Trigonal Cd3HgZn4S8 from first principles

Cd3HgZn4S8 was modelled from Cd3HgZn4Te8 (R3m; itself made from CdTe by substitution) by replacing Te by S.

VASP relaxed the cell in HSE06, with PBE PAW potentials (S, Zn, Cd, Hg), a 450 eV cutoff, Gaussian smearing of 0.02 eV, 25% exact exchange screened at 0.2 1/Å, and energies, forces and stresses corrected to twice the k-points along each axis by r2SCAN's change. A copy was also relaxed with r2SCAN (VASP).

Computing times, on virtual CPUs of a shared Intel Xeon server
Method | k-points | One run
HSE06 (VASP) | 3×3×3 | 14 min on 16 CPUs
r2SCAN (VASP) | 8×8×8 | 7.5 min on 16 CPUs
TM (VASP) | 8×8×8 | 61 min on 16 CPUs
One run is the wall time to compute the 16-atom cell from scratch, at fixed geometry with those k-points, plus any analysis of its bands, orbitals and charges, which differs between methods. Semilocal runs correct the energies, forces and stresses of HSE06 (VASP) for a coarse k-mesh, and a single run's time leaves them out.

Spin-orbit coupling is left out of the properties listed below, though the crystal holds Hg. The formation energy's elemental references include the S8 molecule. The HSE06 k-mesh is coarse, which can put its gap about 0.1 eV off.

data_Cd3HgZn4S8
_symmetry_space_group_name_H-M 'R3m'
_symmetry_Int_Tables_number 160
_cell_length_a 3.99
_cell_length_b 3.99
_cell_length_c 79.055
_cell_angle_alpha 90
_cell_angle_beta 90
_cell_angle_gamma 120
loop_
_atom_site_label
_atom_site_fract_x
_atom_site_fract_y
_atom_site_fract_z
Zn1 0 0 0.9994
Zn2 0 0 0.6275
Zn3 0 0 0.4992
Zn4 0 0 0.7493
Cd1 0 0 0.8737
Cd2 0 0 0.1238
Cd3 0 0 0.3739
S1 0 0 0.9697
S2 0 0 0.5979
S3 0 0 0.2196
S4 0 0 0.8416
S5 0 0 0.4696
S6 0 0 0.0917
S7 0 0 0.7197
S8 0 0 0.3418
Hg1 0 0 0.2516

At 0 K, the machine-learned potential PET-OMat-S finds no imaginary vibration in a supercell of 64 atoms.

Property | Method and value
Band gap (eV) | HSE06 gives 1.80, r2SCAN gives 1.16
Formation energy (eV/atom) | HSE06 gives −0.747, r2SCAN gives −0.777
Volume per atom (Å³) | HSE06 gives 22.70, r2SCAN gives 22.47

In HSE06 the gap is direct; the valence edge is mainly S p; the conduction edge is mainly S s and Zn s. PBEsol in the program VASP disagrees on the band gap, giving 0.70 eV.